Relaxed structures: Al2PAs

Films of Al2PAs with (100) faces were cut to different thicknesses. Each has the bulk's composition, and bare surfaces. The in-plane lattice was held at the bulk's, and all atoms relaxed.

The (100) surface of Al2PAs (Pca21), 3.4 Å film, relaxed in HSE06:
8
Lattice="6.8278 0 0 0 6.8232 0 0 0 14.5271" pbc="T T F"
As 4.049 2.731 6.11
P 0.644 0.685 6.295
Al 2.865 0.855 7.012
Al 6.325 2.552 6.985
Al 2.865 4.266 7.515
Al 6.325 5.963 7.542
P 0.644 4.097 8.232
As 4.049 6.143 8.417

The (100) surface of Al2PAs (Pca21), 3.4 Å film, relaxed in PBEsol:
8
Lattice="6.8111 0 0 0 6.8034 0 0 0 14.5271" pbc="T T F"
As 4.041 2.722 6.087
P 0.644 0.684 6.268
Al 2.858 0.853 7.022
Al 6.307 2.545 6.995
Al 2.858 4.254 7.506
Al 6.307 5.946 7.532
P 0.644 4.085 8.26
As 4.041 6.124 8.44

The (100) surface of Al2PAs (Pca21), 3.4 Å film, relaxed in r2SCAN:
8
Lattice="6.8443 0 0 0 6.839 0 0 0 14.5271" pbc="T T F"
As 4.06 2.731 6.131
P 0.647 0.694 6.311
Al 2.872 0.855 7.013
Al 6.339 2.559 6.988
Al 2.872 4.274 7.514
Al 6.339 5.979 7.539
P 0.647 4.113 8.216
As 4.06 6.151 8.396

The (100) surface of Al2PAs (Pca21), 6.8 Å film, relaxed in HSE06:
16
Lattice="6.8278 0 0 0 6.8232 0 0 0 17.93" pbc="T T F"
As 3.842 2.864 5.823
P 0.442 0.6 6.044
Al 2.667 0.936 6.606
Al 6.108 2.5 6.63
Al 2.841 3.904 7.803
P 0.425 4.074 7.933
As 3.855 6.128 7.934
Al 6.354 6.287 7.878
P 6.403 0.662 9.997
As 2.973 2.716 9.996
Al 3.987 0.493 10.127
Al 0.474 2.876 10.052
Al 4.161 4.348 11.324
Al 0.72 5.911 11.3
P 6.386 4.011 11.886
As 2.986 6.276 12.107

The (100) surface of Al2PAs (Pca21), 6.8 Å film, relaxed in PBEsol:
16
Lattice="6.8111 0 0 0 6.8034 0 0 0 17.93" pbc="T T F"
As 3.839 2.852 5.807
P 0.448 0.6 6.036
Al 2.66 0.948 6.658
Al 6.085 2.483 6.668
Al 2.835 3.874 7.794
P 0.429 4.079 7.937
As 3.853 6.09 7.948
Al 6.343 6.286 7.881
P 6.383 0.677 9.993
As 2.958 2.689 9.982
Al 0.468 2.885 10.049
Al 3.976 0.473 10.136
Al 4.151 4.35 11.272
Al 0.727 5.885 11.262
P 6.363 4.002 11.894
As 2.972 6.254 12.123

The (100) surface of Al2PAs (Pca21), 6.8 Å film, relaxed in r2SCAN:
16
Lattice="6.8443 0 0 0 6.839 0 0 0 17.93" pbc="T T F"
As 3.857 2.863 5.846
P 0.448 0.609 6.057
Al 2.679 0.93 6.603
Al 6.129 2.511 6.629
Al 2.847 3.915 7.812
P 0.427 4.089 7.929
As 3.865 6.138 7.927
Al 6.365 6.302 7.88
P 6.417 0.669 10.001
As 2.98 2.718 10.003
Al 0.479 2.882 10.05
Al 3.997 0.496 10.118
Al 4.165 4.349 11.327
Al 0.716 5.931 11.301
P 6.397 4.028 11.873
As 2.987 6.282 12.084

The (100) surface of Al2PAs (Pca21), 10.2 Å film, relaxed in HSE06:
24
Lattice="6.8278 0 0 0 6.8232 0 0 0 21.3329" pbc="T T F"
As 4.184 2.411 6.213
P 0.733 1.041 6.322
Al 6.346 6.212 7.287
Al 2.853 3.953 7.446
Al 2.717 1.06 7.593
Al 6.165 2.334 7.697
P 0.607 4.361 8.081
As 4.07 5.891 8.106
P 6.133 0.956 9.81
As 2.66 2.494 9.801
Al 0.599 5.716 10.134
Al 4.129 4.51 10.235
Al 4.129 1.098 11.098
Al 0.599 2.305 11.199
P 6.133 4.367 11.523
As 2.66 5.906 11.532
As 4.07 2.479 13.227
P 0.607 0.949 13.252
Al 6.165 5.745 13.636
Al 2.717 4.471 13.74
Al 2.853 0.541 13.887
Al 6.346 2.801 14.046
P 0.733 4.452 15.011
As 4.184 5.823 15.12

The (100) surface of Al2PAs (Pca21), 10.2 Å film, relaxed in PBEsol:
24
Lattice="6.8111 0 0 0 6.8034 0 0 0 21.3329" pbc="T T F"
As 4.173 2.382 6.202
P 0.728 1.064 6.305
Al 6.333 6.251 7.362
Al 2.848 3.92 7.463
Al 2.692 1.047 7.602
Al 6.14 2.352 7.698
P 0.605 4.355 8.101
As 4.05 5.872 8.138
P 6.124 0.936 9.784
As 2.657 2.479 9.786
Al 0.614 5.689 10.147
Al 4.13 4.473 10.246
Al 4.13 1.071 11.087
Al 0.614 2.287 11.186
P 6.124 4.337 11.549
As 2.657 5.881 11.547
P 0.605 0.954 13.232
As 4.05 2.47 13.195
Al 6.14 5.754 13.635
Al 2.692 4.449 13.731
Al 2.848 0.518 13.87
Al 6.333 2.849 13.971
P 0.728 4.466 15.028
As 4.173 5.784 15.131

The (100) surface of Al2PAs (Pca21), 10.2 Å film, relaxed in r2SCAN:
24
Lattice="6.8443 0 0 0 6.839 0 0 0 21.3329" pbc="T T F"
As 4.196 2.427 6.218
P 0.737 1.033 6.326
Al 6.356 6.233 7.301
Al 2.855 3.95 7.461
Al 2.733 1.06 7.578
Al 6.188 2.341 7.684
P 0.604 4.376 8.073
As 4.07 5.898 8.085
P 6.147 0.958 9.812
As 2.672 2.501 9.804
Al 0.599 5.729 10.138
Al 4.138 4.529 10.229
Al 4.138 1.109 11.104
Al 0.599 2.309 11.195
P 6.147 4.377 11.521
As 2.672 5.921 11.529
As 4.07 2.478 13.248
P 0.604 0.956 13.26
Al 6.188 5.761 13.649
Al 2.733 4.479 13.754
Al 2.855 0.531 13.872
Al 6.356 2.814 14.032
P 0.737 4.453 15.007
As 4.196 5.846 15.115

The (100) surface of Al2PAs (Pca21), 13.6 Å film, relaxed in HSE06:
32
Lattice="6.8278 0 0 0 6.8232 0 0 0 24.7358" pbc="T T F"
As 4.206 2.393 6.229
P 0.751 1.044 6.339
Al 6.369 6.168 7.208
Al 2.879 3.953 7.431
Al 2.731 1.058 7.619
Al 6.172 2.306 7.735
P 0.628 4.343 8.048
As 4.105 5.894 8.065
As 2.669 2.477 9.828
P 6.139 0.978 9.861
Al 0.604 5.732 10.076
Al 4.12 4.517 10.183
Al 4.123 1.084 11.163
Al 0.598 2.342 11.251
P 6.138 4.399 11.464
As 2.658 5.898 11.482
P 0.69 0.988 13.272
As 4.17 2.486 13.254
Al 6.23 5.753 13.485
Al 2.705 4.496 13.573
Al 2.708 1.105 14.553
Al 6.224 2.321 14.66
P 0.688 4.39 14.875
As 4.159 5.888 14.908
P 6.199 0.931 16.688
As 2.723 2.482 16.671
Al 0.655 5.718 17.001
Al 4.097 4.47 17.117
Al 3.948 0.541 17.305
Al 0.459 2.756 17.528
P 6.077 4.456 18.397
As 2.622 5.805 18.507

The (100) surface of Al2PAs (Pca21), 13.6 Å film, relaxed in PBEsol:
32
Lattice="6.8111 0 0 0 6.8034 0 0 0 24.7358" pbc="T T F"
As 4.193 2.366 6.227
P 0.746 1.074 6.326
Al 6.357 6.201 7.273
Al 2.878 3.926 7.455
Al 2.702 1.051 7.638
Al 6.144 2.322 7.745
P 0.627 4.336 8.064
As 4.087 5.883 8.1
P 6.131 0.963 9.841
As 2.659 2.464 9.827
Al 0.618 5.707 10.083
Al 4.11 4.493 10.2
Al 4.125 1.056 11.151
Al 0.602 2.331 11.252
P 6.124 4.375 11.479
As 2.643 5.879 11.514
As 4.168 2.478 13.222
P 0.688 0.973 13.257
Al 6.209 5.733 13.484
Al 2.686 4.457 13.585
Al 2.701 1.091 14.536
Al 6.193 2.306 14.653
P 0.68 4.364 14.895
As 4.153 5.866 14.909
As 2.724 2.481 16.635
P 6.184 0.934 16.672
Al 0.667 5.724 16.991
Al 4.109 4.453 17.098
Al 3.933 0.524 17.281
Al 0.454 2.8 17.462
P 6.065 4.476 18.41
As 2.618 5.768 18.509

The (100) surface of Al2PAs (Pca21), 13.6 Å film, relaxed in r2SCAN:
32
Lattice="6.8443 0 0 0 6.839 0 0 0 24.7358" pbc="T T F"
As 4.221 2.408 6.231
P 0.756 1.033 6.34
Al 6.381 6.169 7.188
Al 2.885 3.947 7.447
Al 2.752 1.055 7.599
Al 6.196 2.305 7.724
P 0.627 4.352 8.035
As 4.113 5.899 8.035
As 2.682 2.483 9.826
P 6.155 0.988 9.867
Al 0.603 5.753 10.069
Al 4.133 4.535 10.168
Al 4.132 1.098 11.17
Al 0.601 2.353 11.25
P 6.154 4.419 11.455
As 2.672 5.913 11.465
P 0.691 0.999 13.281
As 4.172 2.493 13.271
Al 6.244 5.773 13.486
Al 2.712 4.517 13.566
Al 2.711 1.116 14.568
Al 6.241 2.333 14.667
P 0.689 4.408 14.869
As 4.162 5.903 14.91
P 6.217 0.933 16.701
As 2.731 2.48 16.701
Al 0.648 5.725 17.012
Al 4.093 4.475 17.137
Al 3.959 0.528 17.289
Al 0.463 2.749 17.548
P 6.088 4.453 18.396
As 2.623 5.828 18.505
